Monoclinic Sn2Zn2Se3Te from first principles

This crystal was built from Cd2Zn2Se3Te (Cm; itself made from CdZnSe2 by substitution) by replacing Cd by Sn.

How was it computed?
r2SCAN: meta-GGA DFT (our DFT code), gave the structure
HSE06: hybrid DFT (VASP), at the r2SCAN geometry
PBEsol: plane-wave DFT (our DFT code), relaxed for itself
PET-OMAD-S: machine-learned potential, relaxed for itself

Computing times, on virtual CPUs of a shared Intel Xeon server
Method | k-points | One run
r2SCAN (our DFT code) | 7×7×4 | 3.9 min on 2 CPUs
PBEsol (our DFT code) | 7×7×4 | 2.5 min on 2 CPUs
r2SCAN+rVV10 (our DFT code) | 7×7×4 | 2.3 min on 2 CPUs
HSE06 (VASP) | 4×4×2 | not given
HSEsol (our DFT code) | 4×4×2 | 2.9 min on 2 CPUs
PET-OMAD-S | n/a | under 1 s on 1 CPU
One run is the wall time to compute the 8-atom cell from scratch, at fixed geometry with those k-points, plus any analysis of its bands, orbitals and charges, which differs between methods. Semilocal runs correct the energies, forces and stresses of HSEsol (our DFT code) for a coarse k-mesh, and a single run's time leaves them out.

The cell's proportions changed by 42% as it relaxed. Spin-orbit coupling is left out of the properties listed below, though the crystal holds Te.

What does the calculation predict?
Property | r2SCAN | HSE06 | PBEsol | PET-OMAD-S
Band gap (eV) | 0.59 | 0.88 | 0.22 | n/a
Formation energy (eV/atom) | −0.477 | n/a | −0.388 | −0.396
Volume per atom (Å³) | 28.37 | n/a | 27.13 | 27.14
Bulk modulus (GPa) | n/a | n/a | n/a | 37
Harmonic-mean hole mass (m_e) | 0.68 | n/a | n/a | n/a
Highest TO phonon at Γ (cm⁻¹) | 213 | n/a | 212 | 214

In r2SCAN the gap is indirect; the valence edge is mainly Se p and Sn s.

What is known of its stability?
At 0 K, r2SCAN finds no imaginary vibration at the zone centre.

Where are the atoms?
The crystal is monoclinic (Cm). Its primitive cell in POSCAR format:
Sn2Zn2Se3Te
1.0
7.7193 -2.056 1.2772
7.7193 2.056 1.2772
-0.0775 0 7.1363
Zn Se Sn Te
2 3 2 1
Direct
0.7517 0.7517 0.2012
0.2447 0.2447 0.6737
0.3009 0.3009 0.338
0.5878 0.5878 0.243
0.0821 0.0821 0.7427
0.4832 0.4832 0.6071
0.9922 0.9922 0.1108
0.8073 0.8073 0.8337

Sn has 3 Se at 2.78 to 2.85 Å.